Relaxed structures: CeNiB4

In CeNiB4, one Ce atom in 4 (21-fold site) was replaced by Ba, Pr or Nd. All runs used one cell of 24 atoms, in which the atoms and the lattice relaxed.

CeNiB4 (I4/mmm), relaxed in PBEsol (our DFT code):
{"group": "I4/mmm", "cell": {"a": 7.544, "c": 8.529}, "sites": [["B", "16l", 0.1116, 0.2755, 0.5], ["B", "16m", 0.233, 0.233, 0.1527], ["Ce", "4d", 0, 0.5, 0.25], ["Ce", "4e", 0, 0, 0.3001], ["Ni", "8i", 0, 0.2269, 0]]}

Ba substituting for Ce (21-fold site) in CeNiB4 (I4/mmm), 1 in 4, relaxed in PBEsol (our DFT code):
{"group": "I4mm", "cell": {"a": 7.645, "c": 8.585}, "sites": [["B", "8c", 0.2286, 0.2286, 0.8503], ["B", "8c", 0.2413, 0.2413, 0.1537], ["B", "16e", 0.1132, 0.2807, 0.5008], ["Ba", "2a", 0, 0, 0.2933], ["Ce", "2a", 0, 0, 0.6979], ["Ce", "4b", 0, 0.5, 0.2498], ["Ni", "8d", 0, 0.2287, 0.9966]]}

Ba substituting for Ce (21-fold site) in CeNiB4 (I4/mmm), 1 in 4, relaxed in r2SCAN (VASP):
{"group": "I4mm", "cell": {"a": 7.712, "c": 8.634}, "sites": [["B", "8c", 0.2294, 0.2294, 0.8508], ["B", "8c", 0.2429, 0.2429, 0.1537], ["B", "16e", 0.1135, 0.2808, 0.5011], ["Ba", "2a", 0, 0, 0.2913], ["Ce", "2a", 0, 0, 0.6997], ["Ce", "4b", 0, 0.5, 0.2498], ["Ni", "8d", 0, 0.229, 0.9956]]}

Nd substituting for Ce (21-fold site) in CeNiB4 (I4/mmm), 1 in 4, spin-polarized, relaxed in PBEsol (our DFT code):
{"group": "I4mm", "cell": {"a": 7.543, "c": 8.532}, "sites": [["B", "8c", 0.2326, 0.2326, 0.8475], ["B", "8c", 0.2332, 0.2332, 0.1527], ["B", "16e", 0.1118, 0.2762, 0.5001], ["Ce", "2a", 0, 0, 0.7002], ["Ce", "4b", 0, 0.5, 0.2503], ["Nd", "2a", 0, 0, 0.3007], ["Ni", "8d", 0, 0.2272, 0.9993]]}
